Relaxed structures: PdNiSi

In PdNiSi, every Ni atom was replaced by Co, Ru, Ir or Pt. Each began in the structure of PdNiSi, and the atoms and the lattice relaxed within its symmetry.

PdNiSi (P-62m), relaxed in PBE (CP2K):
{"group": "P-62m", "cell": {"a": 6.159, "c": 3.519}, "sites": [["Ni", "3f", 0, 0.2534, 0], ["Pd", "3g", 0, 0.599, 0.5], ["Si", "1b", 0, 0, 0.5], ["Si", "2c", "1/3", "2/3", 0]]}

PdRuSi (P-62m), spin-polarized, unstable to distortion according to a learned potential, relaxed in PBEsol (VASP):
{"group": "P-62m", "cell": {"a": 6.235, "c": 3.666}, "sites": [["Pd", "3g", 0, 0.6013, 0.5], ["Ru", "3f", 0, 0.2585, 0], ["Si", "1b", 0, 0, 0.5], ["Si", "2c", "1/3", "2/3", 0]]}

PdIrSi (P-62m), relaxed in PBEsol (VASP):
{"group": "P-62m", "cell": {"a": 6.273, "c": 3.693}, "sites": [["Ir", "3f", 0, 0.2626, 0], ["Pd", "3g", 0, 0.6003, 0.5], ["Si", "1b", 0, 0, 0.5], ["Si", "2c", "1/3", "2/3", 0]]}

PdPtSi (P-62m), relaxed in PBE (CP2K):
{"group": "P-62m", "cell": {"a": 6.458, "c": 3.676}, "sites": [["Pd", "3g", 0, 0.6051, 0.5], ["Pt", "3f", 0, 0.2663, 0], ["Si", "1b", 0, 0, 0.5], ["Si", "2c", "1/3", "2/3", 0]]}

PdRuSi (P-62m), held on the lattice of PdNiSi, spin-polarized, relaxed in PBEsol (VASP):
{"group": "P-62m", "cell": {"a": 6.093, "c": 3.445}, "sites": [["Pd", "3g", 0, 0.5996, 0.5], ["Ru", "3f", 0, 0.2593, 0], ["Si", "1b", 0, 0, 0.5], ["Si", "2c", "1/3", "2/3", 0]]}
